Relaxed structures: Nb8C3N5

Biaxial strain was applied to Nb8C3N5 in the (001) plane. Positive strain is tensile. Indices refer to the conventional cell of the ordered crystal (Pmmm). On the cubic axes of the simpler crystal in which C and N aren't told apart, (001) is of the type {110}. The atoms and the rest of the lattice relaxed, so that the only stress is the imposed one.

Nb8C3N5 (Pmmm), +0.5% biaxial strain in the (001) plane, relaxed in PBE (VASP):
{"group": "Pmmm", "cell": {"a": 3.151, "b": 4.447, "c": 12.62}, "sites": [["C", "1f", 0.5, 0.5, 0], ["C", "2q", 0, 0, 0.3772], ["N", "1h", 0.5, 0.5, 0.5], ["N", "2q", 0, 0, 0.1276], ["N", "2t", 0.5, 0.5, 0.2468], ["Nb", "1b", 0.5, 0, 0], ["Nb", "1d", 0.5, 0, 0.5], ["Nb", "2r", 0, 0.5, 0.1165], ["Nb", "2r", 0, 0.5, 0.3733], ["Nb", "2s", 0.5, 0, 0.2581]]}

Nb8C3N5 (Pmmm), +1% biaxial strain in the (001) plane, relaxed in PBE (VASP):
{"group": "Pmmm", "cell": {"a": 3.166, "b": 4.47, "c": 12.561}, "sites": [["C", "1f", 0.5, 0.5, 0], ["C", "2q", 0, 0, 0.3769], ["N", "1h", 0.5, 0.5, 0.5], ["N", "2q", 0, 0, 0.1272], ["N", "2t", 0.5, 0.5, 0.2472], ["Nb", "1b", 0.5, 0, 0], ["Nb", "1d", 0.5, 0, 0.5], ["Nb", "2r", 0, 0.5, 0.1168], ["Nb", "2r", 0, 0.5, 0.3736], ["Nb", "2s", 0.5, 0, 0.2578]]}

Nb8C3N5 (Pmmm), +1.5% biaxial strain in the (001) plane, relaxed in PBE (VASP):
{"group": "Pmmm", "cell": {"a": 3.182, "b": 4.492, "c": 12.506}, "sites": [["C", "1f", 0.5, 0.5, 0], ["C", "2q", 0, 0, 0.3766], ["N", "1h", 0.5, 0.5, 0.5], ["N", "2q", 0, 0, 0.1269], ["N", "2t", 0.5, 0.5, 0.2476], ["Nb", "1b", 0.5, 0, 0], ["Nb", "1d", 0.5, 0, 0.5], ["Nb", "2r", 0, 0.5, 0.1171], ["Nb", "2r", 0, 0.5, 0.3739], ["Nb", "2s", 0.5, 0, 0.2575]]}

Nb8C3N5 (Pmmm), +1.5% biaxial strain in the (001) plane, other dimensions held, relaxed in PBE (VASP):
{"group": "Pmmm", "cell": {"a": 3.182, "b": 4.492, "c": 12.69}, "sites": [["C", "1f", 0.5, 0.5, 0], ["C", "2q", 0, 0, 0.3772], ["N", "1h", 0.5, 0.5, 0.5], ["N", "2q", 0, 0, 0.1275], ["N", "2t", 0.5, 0.5, 0.2471], ["Nb", "1b", 0.5, 0, 0], ["Nb", "1d", 0.5, 0, 0.5], ["Nb", "2r", 0, 0.5, 0.1159], ["Nb", "2r", 0, 0.5, 0.3737], ["Nb", "2s", 0.5, 0, 0.2587]]}
